Orthorhombic RuSi3O8 from first principles

RuSi3O8 was modelled from SiO2 (P42/mnm) by replacing 25% of the Si by Ru in an ordered pattern.

We optimised the atoms and lattice with plane-wave PBEsol in VASP, keeping the symmetry.

Computing times, on virtual CPUs of a shared Intel Xeon server
Method | k-points | One run
PBEsol (VASP) | 8×8×8 | 2.8 min on 4 CPUs
One run is the wall time to compute the 12-atom cell from scratch, at fixed geometry with those k-points, plus any analysis of its bands, orbitals and charges, which differs between methods.

PBEsol often misses the gap of magnetic compounds like this one. The density of states is a broadened average over interpolated bands, and can be 20% or more from the value at the Fermi level itself. Bulk RuSi3O8 was computed with parallel spins. At its relaxed geometry under PBEsol, one antiparallel start ends about 95 meV per magnetic atom lower, so the moment, gap and stability given are not the ground state's.

The crystal is orthorhombic (Immm). Its primitive cell in POSCAR format:
RuSi3O8
1.0
4.272 -0.0416 2.8054
-0.0416 4.272 2.8054
0.0416 -4.272 2.8054
O Ru Si
8 1 3
Direct
0.702 0.9778 0.2758
0.702 0.5222 0.8202
0.1856 0.5644 0.75
0.1894 0.0606 0.25
0.298 0.9778 0.6798
0.298 0.5222 0.2242
0.8144 0.9356 0.75
0.8106 0.4394 0.25
0.5 0.25 0.75
0.5 0.75 0.25
0 0.0009 0.0009
0 0.4991 0.4991

Property | PBEsol
Formation energy (eV/atom) | −2.306
Spin moment per atom (μB) | 0.14
Volume per atom (Å³) | 8.53
Density of states within 0.4 eV of E_F (states/eV per atom) | 0.20

It has no band gap in PBEsol, and the states at the Fermi level are mainly Ru d and O p.

Its PBEsol energy of mixing from SiO2 and RuO2 in the P42/mnm structure is +100 meV/atom.